Relaxed structures: LiPt7

In LiPt7, one Pt atom in 28 (next to 2 Li and 10 Pt) was replaced by Ni or Ag. All runs used one cell of 32 atoms, in which the atoms and the lattice relaxed.

LiPt7 (Fm-3m), relaxed in PBE (VASP):
{"group": "Fm-3m", "cell": {"a": 7.848}, "sites": [["Li", "4b", 0, 0, 0.5], ["Pt", "4a", 0, 0, 0], ["Pt", "24d", 0, 0.25, 0.25]]}

Ni substituting for Pt (next to 2 Li and 10 Pt) in LiPt7 (Fm-3m), 1 in 28, relaxed in PBE (VASP):
{"group": "Cmmm", "cell": {"a": 11.063, "b": 11.088, "c": 7.812}, "sites": [["Li", "4h", 0.2488, 0.5, 0.5], ["Li", "4i", 0, 0.2492, 0], ["Ni", "2b", 0, 0.5, 0], ["Pt", "2a", 0, 0, 0], ["Pt", "2c", 0, 0.5, 0.5], ["Pt", "2d", 0, 0, 0.5], ["Pt", "4e", 0.25, 0.25, 0], ["Pt", "4f", 0.25, 0.25, 0.5], ["Pt", "4g", 0.2465, 0.5, 0], ["Pt", "4j", 0, 0.2506, 0.5], ["Pt", "16r", 0.1229, 0.3759, 0.2462], ["Pt", "16r", 0.1258, 0.1248, 0.2498]]}

Ag substituting for Pt (next to 2 Li and 10 Pt) in LiPt7 (Fm-3m), 1 in 28, relaxed in PBE (VASP):
{"group": "Cmmm", "cell": {"a": 11.087, "b": 11.123, "c": 7.874}, "sites": [["Ag", "2a", 0, 0, 0], ["Li", "4g", 0.248, 0.5, 0], ["Li", "4j", 0, 0.2515, 0.5], ["Pt", "2b", 0, 0.5, 0], ["Pt", "2c", 0, 0.5, 0.5], ["Pt", "2d", 0, 0, 0.5], ["Pt", "4e", 0.25, 0.25, 0], ["Pt", "4f", 0.25, 0.25, 0.5], ["Pt", "4h", 0.2494, 0.5, 0.5], ["Pt", "4i", 0, 0.2503, 0], ["Pt", "16r", 0.1249, 0.1259, 0.2534], ["Pt", "16r", 0.125, 0.3751, 0.2496]]}
